Relaxed structures: NaAgF4

In NaAgF4, a fraction x of the Ag atoms was replaced by Au. Every composition used one cell of 12 atoms with 2 of these sites, and the atoms and the lattice relaxed.

NaAgF4 (I4/mcm), relaxed in r2SCAN (our DFT code):
{"group": "I4/mcm", "cell": {"a": 5.497, "c": 10.459}, "sites": [["Ag", "4d", 0, 0.5, 0], ["F", "16l", 0.1792, 0.3208, 0.3727], ["Na", "4a", 0, 0, 0.25]]}

NaAgF4 (I4/mcm), relaxed in PBEsol (our DFT code):
{"group": "I4/mcm", "cell": {"a": 5.551, "c": 10.516}, "sites": [["Ag", "4d", 0, 0.5, 0], ["F", "16l", 0.1769, 0.3231, 0.3734], ["Na", "4a", 0, 0, 0.25]]}

NaAgF4 (I4/mcm), relaxed in MS0 (VASP):
{"group": "I4/mcm", "cell": {"a": 5.517, "c": 10.451}, "sites": [["Ag", "4d", 0, 0.5, 0], ["F", "16l", 0.1781, 0.3219, 0.3723], ["Na", "4a", 0, 0, 0.25]]}

NaAgF4 (I4/mcm), relaxed in r2SCAN+D3(BJ) (our DFT code):
{"group": "I4/mcm", "cell": {"a": 5.461, "c": 10.404}, "sites": [["Ag", "4d", 0, 0.5, 0], ["F", "16l", 0.1804, 0.3196, 0.3722], ["Na", "4a", 0, 0, 0.25]]}

Na2AgAuF8 (Fmmm), relaxed in PBEsol (our DFT code):
{"group": "Fmmm", "cell": {"a": 7.886, "b": 7.997, "c": 10.487}, "sites": [["Ag", "4b", 0, 0, 0.5], ["Au", "4a", 0, 0, 0], ["F", "16m", 0, 0.1718, 0.3715], ["F", "16n", 0.1769, 0, 0.1277], ["Na", "8f", 0.25, 0.25, 0.25]]}

Na2AgAuF8 (Fmmm), relaxed in MS0 (VASP):
{"group": "Fmmm", "cell": {"a": 7.835, "b": 7.965, "c": 10.412}, "sites": [["Ag", "4b", 0, 0, 0.5], ["Au", "4a", 0, 0, 0], ["F", "16m", 0, 0.1725, 0.3702], ["F", "16n", 0.1783, 0, 0.1291], ["Na", "8f", 0.25, 0.25, 0.25]]}

Na2AgAuF8 (Fmmm), relaxed in r2SCAN+D3(BJ) (our DFT code):
{"group": "Fmmm", "cell": {"a": 7.755, "b": 7.868, "c": 10.379}, "sites": [["Ag", "4b", 0, 0, 0.5], ["Au", "4a", 0, 0, 0], ["F", "16m", 0, 0.1748, 0.3701], ["F", "16n", 0.1802, 0, 0.129], ["Na", "8f", 0.25, 0.25, 0.25]]}

Na2AgAuF8 (Fmmm), relaxed in LDA (SIESTA):
{"group": "Fmmm", "cell": {"a": 7.62, "b": 7.692, "c": 10.183}, "sites": [["Ag", "4b", 0, 0, 0.5], ["Au", "4a", 0, 0, 0], ["F", "16m", 0, 0.1803, 0.368], ["F", "16n", 0.1857, 0, 0.1305], ["Na", "8f", 0.25, 0.25, 0.25]]}

NaAuF4 (I4/mcm), relaxed in r2SCAN (our DFT code):
{"group": "I4/mcm", "cell": {"a": 5.614, "c": 10.436}, "sites": [["Au", "4d", 0, 0.5, 0], ["F", "16l", 0.1736, 0.3264, 0.3695], ["Na", "4a", 0, 0, 0.25]]}

NaAuF4 (I4/mcm), relaxed in PBEsol (our DFT code):
{"group": "I4/mcm", "cell": {"a": 5.671, "c": 10.486}, "sites": [["Au", "4d", 0, 0.5, 0], ["F", "16l", 0.1719, 0.3281, 0.3705], ["Na", "4a", 0, 0, 0.25]]}

NaAuF4 (I4/mcm), relaxed in MS0 (VASP):
{"group": "I4/mcm", "cell": {"a": 5.639, "c": 10.407}, "sites": [["Au", "4d", 0, 0.5, 0], ["F", "16l", 0.1728, 0.3272, 0.3688], ["Na", "4a", 0, 0, 0.25]]}

NaAuF4 (I4/mcm), relaxed in r2SCAN+D3(BJ) (our DFT code):
{"group": "I4/mcm", "cell": {"a": 5.574, "c": 10.383}, "sites": [["Au", "4d", 0, 0.5, 0], ["F", "16l", 0.1747, 0.3253, 0.3689], ["Na", "4a", 0, 0, 0.25]]}
